Relaxed structures: LaIrAl

Films of LaIrAl with (010) faces were cut to different thicknesses. Each has the bulk's composition, and bare surfaces. Indices refer to the conventional cell of the ordered crystal (Pnma). The in-plane lattice was held at the bulk's, and all atoms relaxed.

The (010) surface of LaIrAl (Pnma), 4.2 Å film, relaxed in r2SCAN:
12
Lattice="8.2205 0 0 0 7.185 0 0 0 15.1233" pbc="T T F"
La 3.394 3.009 6.058
La 0.716 6.601 6.058
Al 7.295 2.974 6.797
Al 5.036 6.566 6.797
Ir 5.271 1.759 7.52
Ir 7.06 5.352 7.52
Ir 1.161 1.833 7.603
Ir 2.95 5.426 7.603
Al 3.185 0.619 8.326
Al 0.926 4.211 8.326
La 7.504 0.584 9.065
La 4.827 4.176 9.065

The (010) surface of LaIrAl (Pnma), 4.2 Å film, relaxed in PBEsol:
12
Lattice="8.1198 0 0 0 7.0975 0 0 0 15.1233" pbc="T T F"
La 3.27 2.981 6.088
La 0.79 6.53 6.088
Al 7.243 2.928 6.729
Al 4.937 6.476 6.729
Ir 5.218 1.741 7.467
Ir 6.962 5.29 7.467
Ir 1.158 1.808 7.657
Ir 2.902 5.357 7.657
Al 3.183 0.621 8.394
Al 0.877 4.17 8.394
La 7.33 0.568 9.035
La 4.849 4.117 9.035

The (010) surface of LaIrAl (Pnma), 6.4 Å film, relaxed in r2SCAN:
18
Lattice="8.2205 0 0 0 7.185 0 0 0 17.2467" pbc="T T F"
La 2.846 3.257 6.482
La 1.264 6.849 6.482
Al 7.66 2.733 6.6
Al 4.67 6.326 6.6
Ir 5.128 1.626 6.692
Ir 7.202 5.218 6.692
La 6.737 0.321 8.623
Al 3.594 0.918 8.623
Ir 1.122 1.898 8.623
La 5.594 3.913 8.623
Al 0.516 4.51 8.623
Ir 2.988 5.49 8.623
Ir 5.128 1.626 10.554
Al 7.66 2.733 10.646
Ir 7.202 5.218 10.554
Al 4.67 6.326 10.646
La 2.846 3.257 10.765
La 1.264 6.849 10.765

The (010) surface of LaIrAl (Pnma), 6.4 Å film, relaxed in PBEsol:
18
Lattice="8.1198 0 0 0 7.0975 0 0 0 17.2467" pbc="T T F"
La 2.78 3.237 6.507
La 1.279 6.786 6.507
Al 7.545 2.677 6.589
Al 4.635 6.226 6.589
Ir 5.062 1.619 6.701
Ir 7.118 5.167 6.701
La 6.652 0.299 8.623
Al 3.546 0.915 8.623
Ir 1.098 1.864 8.623
La 5.528 3.848 8.623
Al 0.514 4.464 8.623
Ir 2.962 5.413 8.623
Ir 5.062 1.619 10.546
Ir 7.118 5.167 10.546
Al 7.545 2.677 10.657
La 2.78 3.237 10.739
Al 4.635 6.226 10.657
La 1.279 6.786 10.739

The (010) surface of LaIrAl (Pnma), 8.5 Å film, relaxed in r2SCAN:
24
Lattice="8.2205 0 0 0 7.185 0 0 0 19.37" pbc="T T F"
La 3.133 3.258 6.195
La 0.977 6.85 6.195
Al 7.571 2.823 6.513
Al 4.759 6.416 6.513
Ir 5.311 1.7 6.776
Ir 7.02 5.293 6.776
Ir 1.175 1.897 8.034
Ir 2.935 5.489 8.034
Al 3.463 0.799 8.257
Al 0.647 4.392 8.257
La 6.76 0.413 8.791
La 5.571 4.005 8.791
La 2.649 3.18 10.579
La 1.461 6.772 10.579
Al 7.573 2.793 11.113
Al 4.758 6.386 11.113
Ir 5.285 1.696 11.336
Ir 7.045 5.288 11.336
Ir 1.201 1.892 12.594
Ir 2.909 5.485 12.594
Al 3.461 0.769 12.857
Al 0.649 4.362 12.857
La 7.243 0.335 13.175
La 5.088 3.927 13.175

The (010) surface of LaIrAl (Pnma), 8.5 Å film, relaxed in PBEsol:
24
Lattice="8.1198 0 0 0 7.0975 0 0 0 19.37" pbc="T T F"
La 2.883 3.18 6.391
La 1.177 6.729 6.391
Al 7.516 2.712 6.577
Al 4.663 6.261 6.577
Ir 5.163 1.64 6.749
Ir 7.016 5.189 6.749
Ir 1.087 1.898 8.331
Ir 2.972 5.447 8.331
Al 3.54 0.878 8.539
Al 0.52 4.427 8.539
La 6.687 0.298 8.706
La 5.493 3.847 8.706
La 2.627 3.251 10.663
La 1.433 6.8 10.663
Al 7.6 2.671 10.831
Al 4.58 6.22 10.831
Ir 5.147 1.651 11.039
Ir 7.032 5.199 11.039
Ir 1.104 1.908 12.621
Ir 2.956 5.457 12.621
Al 3.456 0.836 12.793
Al 0.604 4.385 12.793
La 6.943 0.369 12.979
La 5.237 3.918 12.979
